Relaxed structures: Zr2TiPtS8

In Zr2TiPtS8, a fraction x of the Zr atoms was replaced by Hf. Every composition used one cell of 12 atoms with 2 of these sites, and the atoms and the lattice relaxed.

Zr2TiPtS8 (P2/m), unstable to distortion according to a learned potential, relaxed in rev-vdW-DF2 (VASP):
{"group": "P2/m", "cell": {"a": 6.141, "b": 3.57, "c": 11.286, "beta": 90.35}, "sites": [["Pt", "1e", 0.5, 0.5, 0], ["S", "2m", 0.3321, 0, 0.3673], ["S", "2m", 0.3395, 0, 0.884], ["S", "2n", 0.1671, 0.5, 0.6343], ["S", "2n", 0.17, 0.5, 0.1194], ["Ti", "1a", 0, 0, 0], ["Zr", "1c", 0, 0, 0.5], ["Zr", "1h", 0.5, 0.5, 0.5]]}

Zr2TiPtS8 (P2/m), unstable to distortion according to a learned potential, relaxed in r2SCAN+D3(BJ) (VASP):
{"group": "P2/m", "cell": {"a": 6.161, "b": 3.574, "c": 11.361, "beta": 90.3}, "sites": [["Pt", "1e", 0.5, 0.5, 0], ["S", "2m", 0.3322, 0, 0.3696], ["S", "2m", 0.3407, 0, 0.8868], ["S", "2n", 0.1672, 0.5, 0.6318], ["S", "2n", 0.1715, 0.5, 0.1167], ["Ti", "1a", 0, 0, 0], ["Zr", "1c", 0, 0, 0.5], ["Zr", "1h", 0.5, 0.5, 0.5]]}

Zr2TiPtS8 (P2/m), unstable to distortion according to a learned potential, relaxed in r2SCAN+rVV10 (VASP):
{"group": "P2/m", "cell": {"a": 6.169, "b": 3.579, "c": 11.419, "beta": 90.3}, "sites": [["Pt", "1e", 0.5, 0.5, 0], ["S", "2m", 0.3322, 0, 0.3701], ["S", "2m", 0.3407, 0, 0.8872], ["S", "2n", 0.1672, 0.5, 0.6313], ["S", "2n", 0.1716, 0.5, 0.1163], ["Ti", "1a", 0, 0, 0], ["Zr", "1c", 0, 0, 0.5], ["Zr", "1h", 0.5, 0.5, 0.5]]}

HfZrTiPtS8 (P2/m), unstable to distortion according to a learned potential, relaxed in rev-vdW-DF2 (VASP):
{"group": "P2/m", "cell": {"a": 6.121, "b": 3.56, "c": 11.319, "beta": 90.35}, "sites": [["Hf", "1c", 0, 0, 0.5], ["Pt", "1e", 0.5, 0.5, 0], ["S", "2m", 0.3296, 0, 0.3681], ["S", "2m", 0.3395, 0, 0.8838], ["S", "2n", 0.1645, 0.5, 0.6328], ["S", "2n", 0.1698, 0.5, 0.1196], ["Ti", "1a", 0, 0, 0], ["Zr", "1h", 0.5, 0.5, 0.5]]}

HfZrTiPtS8 (P2/m), unstable to distortion according to a learned potential, relaxed in r2SCAN+D3(BJ) (VASP):
{"group": "P2/m", "cell": {"a": 6.136, "b": 3.562, "c": 11.396, "beta": 90.31}, "sites": [["Hf", "1c", 0, 0, 0.5], ["Pt", "1e", 0.5, 0.5, 0], ["S", "2m", 0.3291, 0, 0.3705], ["S", "2m", 0.3406, 0, 0.8865], ["S", "2n", 0.1641, 0.5, 0.63], ["S", "2n", 0.1713, 0.5, 0.1169], ["Ti", "1a", 0, 0, 0], ["Zr", "1h", 0.5, 0.5, 0.5]]}

HfZrTiPtS8 (P2/m), unstable to distortion according to a learned potential, relaxed in r2SCAN+rVV10 (VASP):
{"group": "P2/m", "cell": {"a": 6.145, "b": 3.567, "c": 11.452, "beta": 90.31}, "sites": [["Hf", "1c", 0, 0, 0.5], ["Pt", "1e", 0.5, 0.5, 0], ["S", "2m", 0.3291, 0, 0.3709], ["S", "2m", 0.3407, 0, 0.8868], ["S", "2n", 0.1641, 0.5, 0.6296], ["S", "2n", 0.1713, 0.5, 0.1166], ["Ti", "1a", 0, 0, 0], ["Zr", "1h", 0.5, 0.5, 0.5]]}

Hf2TiPtS8 (P2/m), unstable to distortion according to a learned potential, relaxed in rev-vdW-DF2 (VASP):
{"group": "P2/m", "cell": {"a": 6.099, "b": 3.55, "c": 11.351, "beta": 90.41}, "sites": [["Hf", "1c", 0, 0, 0.5], ["Hf", "1h", 0.5, 0.5, 0.5], ["Pt", "1e", 0.5, 0.5, 0], ["S", "2m", 0.332, 0, 0.3695], ["S", "2m", 0.3392, 0, 0.8836], ["S", "2n", 0.1673, 0.5, 0.632], ["S", "2n", 0.1697, 0.5, 0.1198], ["Ti", "1a", 0, 0, 0]]}

Hf2TiPtS8 (P2/m), unstable to distortion according to a learned potential, relaxed in r2SCAN+D3(BJ) (VASP):
{"group": "P2/m", "cell": {"a": 6.11, "b": 3.55, "c": 11.431, "beta": 90.36}, "sites": [["Hf", "1c", 0, 0, 0.5], ["Hf", "1h", 0.5, 0.5, 0.5], ["Pt", "1e", 0.5, 0.5, 0], ["S", "2m", 0.332, 0, 0.3721], ["S", "2m", 0.3404, 0, 0.8862], ["S", "2n", 0.1674, 0.5, 0.6292], ["S", "2n", 0.1712, 0.5, 0.1173], ["Ti", "1a", 0, 0, 0]]}
